Computed properties of Ti5V3Cr16 (P-43m)

This crystal was derived from TiCr2 (Fd-3m) by replacing 37.5% of the Ti by V in an ordered pattern.

Method
r2SCAN: meta-GGA DFT (VASP), gave the structure
PBEsol: plane-wave DFT (VASP), relaxed for itself
MACE-MPA-0: machine-learned potential, relaxed for itself

Computing times, on virtual CPUs of a shared Intel Xeon server
Method | k-points | One run
r2SCAN (VASP) | 5×5×5 | not given
r2SCAN (GPAW) | 5×5×5 | 49 min on 8 CPUs
PBEsol (VASP) | 5×5×5 | not given
MACE-MPA-0 | n/a | under 1 s on 1 CPU
One run is the wall time to compute the 24-atom cell from scratch, at fixed geometry with those k-points, plus any analysis of its bands, orbitals and charges, which differs between methods.

The properties listed below are for a state with no moment on Cr. The density of states is a broadened average over interpolated bands, and can be 20% or more from the value at the Fermi level itself. A review of the runs doubts the formation energy from r2SCAN (VASP), as the reference from which the result counts may be unsound.

Structure
data_Ti5V3Cr16
_symmetry_space_group_name_H-M 'P-43m'
_symmetry_Int_Tables_number 215
_cell_length_a 6.748
_cell_length_b 6.748
_cell_length_c 6.748
_cell_angle_alpha 90
_cell_angle_beta 90
_cell_angle_gamma 90
loop_
_atom_site_label
_atom_site_fract_x
_atom_site_fract_y
_atom_site_fract_z
Ti1 0.2496 0.2496 0.7504
Ti2 0.5 0.5 0.5
V1 0 0 0.5
Cr1 0.1245 0.1245 0.1245
Cr2 0.1236 0.3738 0.3738

Stability
At 0 K, MACE-MPA-0 finds no imaginary vibration at the zone centre. In r2SCAN it is unstable against its elements.

Properties
Property | Method and value
Formation energy (eV/atom) | r2SCAN gives 0.121, PBEsol gives −0.066, MACE-MPA-0 gives −0.063
Volume per atom (Å³) | r2SCAN gives 12.80, PBEsol gives 12.63, MACE-MPA-0 gives 13.21
Bulk modulus (GPa) | MACE-MPA-0 gives 185
Density of states within 0.4 eV of E_F (states/eV per atom) | r2SCAN gives 0.67, PBEsol gives 0.78

It has no band gap in r2SCAN, and the states at the Fermi level are mainly Cr d.